Relaxed structures: TiCr2

In TiCr2, one Ti atom in 8 was replaced by Sc, Mo or W. All runs used one cell of 24 atoms, in which the atoms and the lattice relaxed.

TiCr2 (Fd-3m), relaxed in PBEsol+SOC (our DFT code):
{"group": "Fd-3m", "origin": 2, "cell": {"a": 6.779}, "sites": [["Cr", "16d", 0, 0, 0.5], ["Ti", "8a", 0.125, 0.125, 0.125]]}

TiCr2 (Fd-3m), relaxed in MS0 (VASP):
{"group": "Fd-3m", "origin": 2, "cell": {"a": 6.785}, "sites": [["Cr", "16d", 0, 0, 0.5], ["Ti", "8a", 0.125, 0.125, 0.125]]}

Sc substituting for Ti in TiCr2 (Fd-3m), 1 in 8, relaxed in r2SCAN (our DFT code):
{"group": "P-43m", "cell": {"a": 6.852}, "sites": [["Cr", "4e", 0.1244, 0.1244, 0.1244], ["Cr", "12i", 0.1225, 0.3734, 0.3734], ["Sc", "1b", 0.5, 0.5, 0.5], ["Ti", "3d", 0, 0, 0.5], ["Ti", "4e", 0.2487, 0.2487, 0.7513]]}

Sc substituting for Ti in TiCr2 (Fd-3m), 1 in 8, relaxed in PBEsol (Quantum ESPRESSO):
{"group": "P-43m", "cell": {"a": 6.805}, "sites": [["Cr", "4e", 0.1244, 0.1244, 0.1244], ["Cr", "12i", 0.1226, 0.3735, 0.3735], ["Sc", "1b", 0.5, 0.5, 0.5], ["Ti", "3d", 0, 0, 0.5], ["Ti", "4e", 0.2486, 0.2486, 0.7514]]}

Sc substituting for Ti in TiCr2 (Fd-3m), 1 in 8, relaxed in PBEsol+SOC (our DFT code):
{"group": "P-43m", "cell": {"a": 6.806}, "sites": [["Cr", "4e", 0.1244, 0.1244, 0.1244], ["Cr", "12i", 0.1226, 0.3735, 0.3735], ["Sc", "1b", 0.5, 0.5, 0.5], ["Ti", "3d", 0, 0, 0.5], ["Ti", "4e", 0.2486, 0.2486, 0.7514]]}

Sc substituting for Ti in TiCr2 (Fd-3m), 1 in 8, relaxed in r2SCAN+SOC (our DFT code):
{"group": "P-43m", "cell": {"a": 6.851}, "sites": [["Cr", "4e", 0.1243, 0.1243, 0.1243], ["Cr", "12i", 0.1227, 0.3735, 0.3735], ["Sc", "1b", 0.5, 0.5, 0.5], ["Ti", "3d", 0, 0, 0.5], ["Ti", "4e", 0.2487, 0.2487, 0.7513]]}

Sc substituting for Ti in TiCr2 (Fd-3m), 1 in 8, relaxed in MS0 (VASP):
{"group": "P-43m", "cell": {"a": 6.817}, "sites": [["Cr", "4e", 0.1244, 0.1244, 0.1244], ["Cr", "12i", 0.1223, 0.3734, 0.3734], ["Sc", "1b", 0.5, 0.5, 0.5], ["Ti", "3d", 0, 0, 0.5], ["Ti", "4e", 0.2481, 0.2481, 0.7519]]}

Sc substituting for Ti in TiCr2 (Fd-3m), 1 in 8, relaxed in HSE06 (our DFT code):
{"group": "P-43m", "cell": {"a": 6.808}, "sites": [["Cr", "4e", 0.1244, 0.1244, 0.1244], ["Cr", "12i", 0.1225, 0.3733, 0.3733], ["Sc", "1b", 0.5, 0.5, 0.5], ["Ti", "3d", 0, 0, 0.5], ["Ti", "4e", 0.2488, 0.2488, 0.7512]]}

Mo substituting for Ti in TiCr2 (Fd-3m), 1 in 8, relaxed in r2SCAN (our DFT code):
{"group": "P-43m", "cell": {"a": 6.814}, "sites": [["Cr", "4e", 0.1256, 0.1256, 0.1256], ["Cr", "12i", 0.1253, 0.3756, 0.3756], ["Mo", "1b", 0.5, 0.5, 0.5], ["Ti", "3d", 0, 0, 0.5], ["Ti", "4e", 0.2491, 0.2491, 0.7509]]}

Mo substituting for Ti in TiCr2 (Fd-3m), 1 in 8, relaxed in PBEsol (Quantum ESPRESSO):
{"group": "P-43m", "cell": {"a": 6.771}, "sites": [["Cr", "4e", 0.1255, 0.1255, 0.1255], ["Cr", "12i", 0.1253, 0.3754, 0.3754], ["Mo", "1b", 0.5, 0.5, 0.5], ["Ti", "3d", 0, 0, 0.5], ["Ti", "4e", 0.2493, 0.2493, 0.7507]]}

Mo substituting for Ti in TiCr2 (Fd-3m), 1 in 8, relaxed in PBEsol+SOC (our DFT code):
{"group": "P-43m", "cell": {"a": 6.772}, "sites": [["Cr", "4e", 0.1255, 0.1255, 0.1255], ["Cr", "12i", 0.1252, 0.3754, 0.3754], ["Mo", "1b", 0.5, 0.5, 0.5], ["Ti", "3d", 0, 0, 0.5], ["Ti", "4e", 0.2493, 0.2493, 0.7507]]}

Mo substituting for Ti in TiCr2 (Fd-3m), 1 in 8, relaxed in r2SCAN+SOC (our DFT code):
{"group": "P-43m", "cell": {"a": 6.814}, "sites": [["Cr", "4e", 0.1256, 0.1256, 0.1256], ["Cr", "12i", 0.1253, 0.3755, 0.3755], ["Mo", "1b", 0.5, 0.5, 0.5], ["Ti", "3d", 0, 0, 0.5], ["Ti", "4e", 0.2492, 0.2492, 0.7508]]}

Mo substituting for Ti in TiCr2 (Fd-3m), 1 in 8, relaxed in MS0 (VASP):
{"group": "P-43m", "cell": {"a": 6.776}, "sites": [["Cr", "4e", 0.1257, 0.1257, 0.1257], ["Cr", "12i", 0.1256, 0.3757, 0.3757], ["Mo", "1b", 0.5, 0.5, 0.5], ["Ti", "3d", 0, 0, 0.5], ["Ti", "4e", 0.2481, 0.2481, 0.7519]]}

Mo substituting for Ti in TiCr2 (Fd-3m), 1 in 8, relaxed in HSE06 (our DFT code):
{"group": "P-43m", "cell": {"a": 6.769}, "sites": [["Cr", "4e", 0.1257, 0.1257, 0.1257], ["Cr", "12i", 0.1254, 0.3757, 0.3757], ["Mo", "1b", 0.5, 0.5, 0.5], ["Ti", "3d", 0, 0, 0.5], ["Ti", "4e", 0.2485, 0.2485, 0.7515]]}

W substituting for Ti in TiCr2 (Fd-3m), 1 in 8, relaxed in r2SCAN (our DFT code):
{"group": "P-43m", "cell": {"a": 6.813}, "sites": [["Cr", "4e", 0.1257, 0.1257, 0.1257], ["Cr", "12i", 0.1257, 0.3757, 0.3757], ["Ti", "3d", 0, 0, 0.5], ["Ti", "4e", 0.2492, 0.2492, 0.7508], ["W", "1b", 0.5, 0.5, 0.5]]}

W substituting for Ti in TiCr2 (Fd-3m), 1 in 8, relaxed in PBEsol (Quantum ESPRESSO):
{"group": "P-43m", "cell": {"a": 6.77}, "sites": [["Cr", "4e", 0.1256, 0.1256, 0.1256], ["Cr", "12i", 0.1255, 0.3756, 0.3756], ["Ti", "3d", 0, 0, 0.5], ["Ti", "4e", 0.2493, 0.2493, 0.7507], ["W", "1b", 0.5, 0.5, 0.5]]}

W substituting for Ti in TiCr2 (Fd-3m), 1 in 8, relaxed in PBEsol+SOC (our DFT code):
{"group": "P-43m", "cell": {"a": 6.771}, "sites": [["Cr", "4e", 0.1256, 0.1256, 0.1256], ["Cr", "12i", 0.1255, 0.3756, 0.3756], ["Ti", "3d", 0, 0, 0.5], ["Ti", "4e", 0.2493, 0.2493, 0.7507], ["W", "1b", 0.5, 0.5, 0.5]]}

W substituting for Ti in TiCr2 (Fd-3m), 1 in 8, relaxed in r2SCAN+SOC (our DFT code):
{"group": "P-43m", "cell": {"a": 6.813}, "sites": [["Cr", "4e", 0.1256, 0.1256, 0.1256], ["Cr", "12i", 0.1257, 0.3757, 0.3757], ["Ti", "3d", 0, 0, 0.5], ["Ti", "4e", 0.2493, 0.2493, 0.7507], ["W", "1b", 0.5, 0.5, 0.5]]}

W substituting for Ti in TiCr2 (Fd-3m), 1 in 8, relaxed in MS0 (VASP):
{"group": "P-43m", "cell": {"a": 6.774}, "sites": [["Cr", "4e", 0.1257, 0.1257, 0.1257], ["Cr", "12i", 0.1259, 0.3759, 0.3759], ["Ti", "3d", 0, 0, 0.5], ["Ti", "4e", 0.2483, 0.2483, 0.7517], ["W", "1b", 0.5, 0.5, 0.5]]}

W substituting for Ti in TiCr2 (Fd-3m), 1 in 8, relaxed in HSE06 (our DFT code):
{"group": "P-43m", "cell": {"a": 6.769}, "sites": [["Cr", "4e", 0.1257, 0.1257, 0.1257], ["Cr", "12i", 0.1256, 0.3758, 0.3758], ["Ti", "3d", 0, 0, 0.5], ["Ti", "4e", 0.2486, 0.2486, 0.7514], ["W", "1b", 0.5, 0.5, 0.5]]}
